Relaxed structures: GeSiO4

One point defect at a time was put into GeSiO4: Ge vacancy (site 1 of 2); Si-on-Ge antisite (site 1 of 2). The perfect cell has 24 atoms. Its lattice was held, and the atoms relaxed.

A neutral Ge vacancy (site 1 of 2) in GeSiO4 (Cc), 24-atom cell, spin-polarized, relaxed in PBE (GPAW):
23
Lattice="-5.2716 2.6085 4.2126 5.2716 2.6085 4.2126 0 5.0372 -8.4539" pbc="T T T"
O -0.015 3.955 -5.364
O 1.94 7.266 -4.758
O -1.869 7.381 -4.484
O -1.703 4.748 -3.786
O 1.973 4.668 -3.722
Si -1.575 6.339 -3.263
Ge 1.626 6.345 -3.241
O -0.053 6.562 -2.648
O -2.695 6.592 -2.082
O 2.814 6.725 -1.931
O 3.748 4.851 -0.96
Si -3.661 6.298 -0.782
O -3.381 4.748 -0.341
Ge 3.661 4.051 0.681
Si -3.771 3.801 0.943
O 2.454 4.579 1.875
O -2.775 4.102 2.188
O -0.181 3.997 2.651
Ge 1.502 3.891 3.211
Si -1.667 3.852 3.348
O -1.922 4.929 4.567
O 1.684 4.839 4.703
O -0.021 6.76 5.689

A neutral Si-on-Ge antisite (site 1 of 2) in GeSiO4 (Cc), 24-atom cell, relaxed in PBE (GPAW):
24
Lattice="-5.2716 2.6085 4.2126 5.2716 2.6085 4.2126 0 5.0372 -8.4539" pbc="T T T"
O 0.175 3.921 -5.708
O -1.804 7.366 -4.486
O -1.628 4.782 -3.936
O 2.01 4.655 -3.827
Ge 1.691 6.342 -3.411
Si -1.462 6.285 -3.302
O 0.065 6.526 -2.709
O 2.907 6.917 -2.269
O -2.499 6.464 -2.063
Si 3.867 6.425 -1.033
Si -3.594 6.257 -0.877
O 3.474 4.874 -0.644
O -3.482 4.729 -0.289
Ge 3.592 3.939 0.86
Si -3.808 3.797 1.023
O 2.431 4.638 1.995
O -2.819 4.139 2.266
O -0.247 4.193 2.763
Ge 1.433 3.958 3.286
Si -1.719 3.874 3.434
O 1.84 2.245 3.534
O -2.045 4.853 4.721
O 1.688 4.828 4.812
O -0.064 6.693 5.791
